Relaxed structures: MnCoPd3Ni3

Biaxial strain was applied to MnCoPd3Ni3 in the (100) plane. Positive strain is tensile. The atoms and the rest of the lattice relaxed, so that the only stress is the imposed one.

MnCoPd3Ni3 (P-4m2), -1.5% biaxial strain in the (100) plane, spin-polarized, relaxed in PBEsol (VASP):
{"group": "Pmm2", "cell": {"a": 3.599, "b": 3.724, "c": 7.321}, "sites": [["Co", "1a", 0, 0, 0.9977], ["Mn", "1a", 0, 0, 0.5013], ["Ni", "1b", 0, 0.5, 0.2552], ["Ni", "1c", 0.5, 0, 0.7486], ["Ni", "1d", 0.5, 0.5, 0.498], ["Pd", "1b", 0, 0.5, 0.7423], ["Pd", "1c", 0.5, 0, 0.2554], ["Pd", "1d", 0.5, 0.5, 0.0015]]}

MnCoPd3Ni3 (P-4m2), +1.5% biaxial strain in the (100) plane, spin-polarized, relaxed in PBEsol (VASP):
{"group": "Pmm2", "cell": {"a": 3.581, "b": 3.708, "c": 7.544}, "sites": [["Co", "1a", 0, 0, 0.9976], ["Mn", "1a", 0, 0, 0.5012], ["Ni", "1b", 0, 0.5, 0.2544], ["Ni", "1c", 0.5, 0, 0.7498], ["Ni", "1d", 0.5, 0.5, 0.4979], ["Pd", "1b", 0, 0.5, 0.7425], ["Pd", "1c", 0.5, 0, 0.2551], ["Pd", "1d", 0.5, 0.5, 0.0015]]}

MnCoPd3Ni3 (P-4m2), +3% biaxial strain in the (100) plane, spin-polarized, relaxed in PBEsol (VASP):
{"group": "Pmm2", "cell": {"a": 3.506, "b": 3.763, "c": 7.655}, "sites": [["Co", "1a", 0, 0, 0.9953], ["Mn", "1a", 0, 0, 0.5023], ["Ni", "1b", 0, 0.5, 0.256], ["Ni", "1c", 0.5, 0, 0.7525], ["Ni", "1d", 0.5, 0.5, 0.4959], ["Pd", "1b", 0, 0.5, 0.7413], ["Pd", "1c", 0.5, 0, 0.2538], ["Pd", "1d", 0.5, 0.5, 0.0029]]}

MnCoPd3Ni3 (P-4m2), +3% biaxial strain in the (100) plane, other dimensions held, spin-polarized, relaxed in PBEsol (VASP):
{"group": "Pmm2", "cell": {"a": 3.653, "b": 3.763, "c": 7.655}, "sites": [["Co", "1a", 0, 0, 0.9979], ["Mn", "1a", 0, 0, 0.5009], ["Ni", "1b", 0, 0.5, 0.2529], ["Ni", "1c", 0.5, 0, 0.7513], ["Ni", "1d", 0.5, 0.5, 0.4981], ["Pd", "1b", 0, 0.5, 0.7427], ["Pd", "1c", 0.5, 0, 0.255], ["Pd", "1d", 0.5, 0.5, 0.0012]]}
